Relaxed structures: La2Pd3InSn4

One point defect at a time was put into La2Pd3InSn4: Sn vacancy (site 3 of 3); In interstitial. The perfect cell has 30 atoms. Its lattice was held, and the atoms relaxed.

A neutral Sn vacancy (site 3 of 3) in La2Pd3InSn4 (P-4m2), 30-atom cell, relaxed in r2SCAN:
29
Lattice="4.5318 -4.5318 0 9.0635 4.5318 0 0 0 11.5012" pbc="T T T"
Pd 4.532 0 0.013
Pd 4.602 -4.494 0.104
In 6.798 -2.266 0.062
Pd 8.993 -0.038 0.104
Sn 2.331 -0.179 1.623
Sn 11.329 0 1.555
Sn 6.732 0.179 1.623
La 4.587 -2.302 2.929
La 9.008 -2.23 2.929
La 9.064 2.266 2.936
Pd 2.252 -0.026 4.279
Pd 6.811 0.026 4.279
Pd 11.329 0 4.266
Sn 2.27 -2.268 5.821
Sn 6.798 -2.266 5.754
Sn 4.532 0 5.773
Sn 9.066 0.008 5.804
Sn 6.794 2.268 5.821
Sn 9.061 4.524 5.804
Pd 4.562 -2.259 7.309
Pd 9.034 -2.273 7.309
Pd 9.064 2.266 7.324
La 11.329 0 8.529
La 6.781 -0.078 8.61
La 2.282 0.078 8.61
Sn 4.356 -2.279 9.972
Sn 4.707 2.279 9.972
In 10.588 2.23 11.045
In 7.539 2.301 11.045

A neutral Sn vacancy (site 3 of 3) in La2Pd3InSn4 (P-4m2), 30-atom cell, relaxed in PBEsol:
29
Lattice="4.4892 -4.4892 0 8.9785 4.4892 0 0 0 11.3976" pbc="T T T"
Pd 4.489 0 0.005
Pd 4.563 -4.437 0.101
In 6.734 -2.245 0.07
Pd 8.905 -0.052 0.101
Sn 11.223 0 1.531
Sn 2.321 -0.212 1.599
Sn 6.657 0.212 1.599
La 4.562 -2.29 2.919
La 8.905 -2.199 2.919
La 8.978 2.245 2.891
Pd 2.222 -0.034 4.23
Pd 6.756 0.034 4.23
Pd 11.223 0 4.222
Sn 6.734 -2.245 5.695
Sn 4.489 0 5.71
Sn 8.981 0.036 5.772
Sn 6.756 2.247 5.788
Sn 11.201 2.242 5.788
Sn 8.976 4.454 5.772
Pd 4.515 -2.24 7.239
Pd 8.953 -2.25 7.239
Pd 8.978 2.245 7.413
La 11.223 0 8.44
La 6.722 -0.09 8.525
La 2.256 0.09 8.525
Sn 4.305 -2.25 9.882
Sn 4.674 2.25 9.882
In 10.465 2.207 10.878
In 7.492 2.282 10.878

A neutral In interstitial in La2Pd3InSn4 (P-4m2), 30-atom cell, relaxed in r2SCAN:
31
Lattice="4.5318 -4.5318 0 9.0635 4.5318 0 0 0 11.5012" pbc="T T T"
In 2.266 -2.266 0.127
In 6.893 -2.076 0.098
Pd 0 0 0.117
Pd 4.677 0.042 0.105
Pd 8.918 -0.042 0.105
In 6.703 2.076 0.098
Sn 11.193 -0.052 1.633
Sn 2.402 0.052 1.633
Sn 6.798 0 1.94
La 4.721 -2.344 2.681
La 8.874 2.344 2.681
La 4.532 2.266 3.11
Pd 11.38 -0.286 4.221
Pd 2.215 0.286 4.221
Sn 2.266 -2.266 4.461
Pd 6.798 0 4.508
Sn 0 0 5.849
Sn 6.847 -2.241 5.874
Sn 4.42 -0.111 5.881
Sn 9.175 0.111 5.881
Sn 6.748 2.241 5.874
In 2.266 -2.266 7.142
Pd 4.532 2.266 7.299
Pd 4.818 -2.338 7.49
Pd 8.777 2.338 7.49
La 6.798 0 8.625
La 11.373 -0.176 9.033
La 2.223 0.176 9.033
Sn 4.532 2.266 9.877
Sn 4.531 -2.192 10.042
Sn 9.064 2.192 10.042

A neutral In interstitial in La2Pd3InSn4 (P-4m2), 30-atom cell, relaxed in PBEsol:
31
Lattice="4.4892 -4.4892 0 8.9785 4.4892 0 0 0 11.3976" pbc="T T T"
In 2.245 -2.245 0.144
In 6.776 -2.025 0.085
Pd 0 0 0.068
Pd 4.637 0.026 0.106
Pd 8.83 -0.026 0.106
In 6.691 2.025 0.085
Sn 11.104 -0.076 1.591
Sn 2.364 0.076 1.591
Sn 6.734 0 1.943
La 4.643 -2.319 2.677
La 8.824 2.319 2.677
La 4.489 2.245 3.045
Pd 11.256 -0.275 4.147
Pd 2.212 0.275 4.147
Sn 2.245 -2.245 4.538
Pd 6.734 0 4.476
Sn 0 0 5.749
Sn 6.818 -2.232 5.803
Sn 4.375 -0.109 5.831
Sn 9.093 0.109 5.831
Sn 6.65 2.232 5.803
In 2.245 -2.245 7.215
Pd 4.489 2.245 7.277
Pd 4.794 -2.336 7.383
Pd 8.674 2.336 7.383
La 6.734 0 8.538
La 11.268 -0.213 8.976
La 2.199 0.213 8.976
Sn 4.489 2.245 9.834
Sn 4.45 -2.158 9.911
Sn 9.018 2.158 9.911
